Crystal record: Zn2GaSc3O8 (Cm)

Zn2GaSc3O8 was built from Zn2GaAl3O8 (Cm; itself made from InGaZnO4 by substitution) by replacing Al by Sc.

Structure relaxed by PBE in the program Quantum ESPRESSO. Also run on that structure: PBEsol (VASP). Relaxed separately: the machine-learned potential SevenNet-l3i5.

Computing times, on virtual CPUs of a shared server
Method | k-points | One run
PBE (Quantum ESPRESSO) | 9×5×9 | 4.9 min on 16 CPUs
PBEsol (VASP) | 9×5×9 | not given
SevenNet-l3i5 | n/a | 1.2 s on 1 CPU
One run is the wall time to compute the 14-atom cell from scratch, at fixed geometry with those k-points, plus any analysis of its bands, orbitals and charges, which differs between methods.

The crystal is monoclinic, Cm (No. 8), with a = 17.537 Å, b = 3.344 Å, c = 5.795 Å, β = 96.3°. Its sites are O 2a (0.4468, 0, 0.146), 2a (0.0592, 0, 0.354), 2a (0.1773, 0, 0.047), 2a (0.3009, 0, 0.434), 2a (0.9474, 0, 0.653), 2a (0.5628, 0, 0.854), 2a (0.6781, 0, 0.570), 2a (0.7947, 0, 0.933); Sc 2a (0.1793, 0, 0.392), 2a (0.0055, 0, 0.002), 2a (0.5030, 0, 0.501); Zn 2a (0.3331, 0, 0.108), 2a (0.8339, 0, 0.615); Ga 2a (0.6779, 0, 0.891). Zn has 4 O at 1.98 to 2.03 Å; Ga has 5 O at 1.87 to 2.04 Å.

Property | Method and value
Band gap (eV) | PBE gives 2.68, PBEsol gives 2.55
Formation energy (eV/atom) | PBE gives −2.581, SevenNet-l3i5 gives −2.588
Volume per atom (Å³) | PBE gives 12.07, SevenNet-l3i5 gives 12.12
Bulk modulus (GPa) | SevenNet-l3i5 gives 153
Harmonic-mean electron mass (m_e) | PBE gives 0.401, PBEsol gives 0.385
Harmonic-mean hole mass (m_e) | PBEsol gives 1.17

In PBE the gap is direct; the valence edge is mainly O p.

At 0 K, SevenNet-l3i5 finds no imaginary vibration in a supercell of 28 atoms.